Crystal record: Zn2Cd3SeS4 (Cm)

This crystal was derived from Pb2Cd3S5 (Imm2; itself made from CdS by substitution) by replacing Pb by Zn, then replacing 20% of the S by Se in an ordered pattern.

The geometry is from HSE06 (VASP, 450 eV cutoff) under symmetry constraints. Single-point runs followed with G0W0@HSE06 (VASP).

Computing times, on virtual CPUs of a shared AMD EPYC server
Method | k-points | One run
HSE06 (VASP) | 3×3×3 | 7.4 min on 16 CPUs
r2SCAN (VASP) | 7×7×7 | 4.4 min on 16 CPUs
G0W0@HSE06 (VASP) | 2×2×2 | 35 min on 16 CPUs
evGW0@r2SCAN (VASP) | 2×2×2 | 20 min on 16 CPUs
One run is the wall time to compute the 10-atom cell from scratch, at fixed geometry with those k-points, plus any analysis of its bands, orbitals and charges, which differs between methods. Semilocal runs correct the energies, forces and stresses of HSE06 (VASP) for a coarse k-mesh, and a single run's time leaves them out.

The G0W0@HSE06 gap is rough, as its basis and k-mesh aren't fully converged. The formation energy's elemental references include the S8 molecule. The HSE06 k-mesh is coarse, which can put its gap about 0.1 eV off.

Band gap (eV): HSE06 gives 2.25, G0W0@HSE06 gives 2.54
Formation energy (eV/atom): HSE06 gives −0.805
Volume per atom (Å³): HSE06 gives 23.78

In HSE06 the gap is direct; the valence edge is mainly S p and Se p; the conduction edge is mainly S s, Cd s and Zn s. The self-consistent evGW0@r2SCAN in the program VASP gives a band gap of 2.36 eV. Local-orbital LDA in the program SIESTA disagrees on the band gap, giving 1.10 eV. PBEsol in the program VASP disagrees on the band gap, giving 1.11 eV.

At 0 K, the machine-learned potential MACE-MPA-0 finds no imaginary vibration in a supercell of 80 atoms.

{"space_group": "Cm (No. 8)", "abc_angstrom": [21.058, 4.054, 5.792], "angles": [90, 105.89, 90], "sites": [["Se", "2a", 0.5996, 0, 0.3253], ["S", "2a", 0.9982, 0, 0.7682], ["S", "2a", 0.3989, 0, 0.1229], ["S", "2a", 0.8082, 0, 0.5746], ["S", "2a", 0.1954, 0, 0.9613], ["Cd", "2a", 0.3012, 0, 0.3044], ["Cd", "2a", 0.7025, 0, 0.7061], ["Cd", "2a", 0.4961, 0, 0.4998], ["Zn", "2a", 0.9026, 0, 0.9066], ["Zn", "2a", 0.0973, 0, 0.0808]]}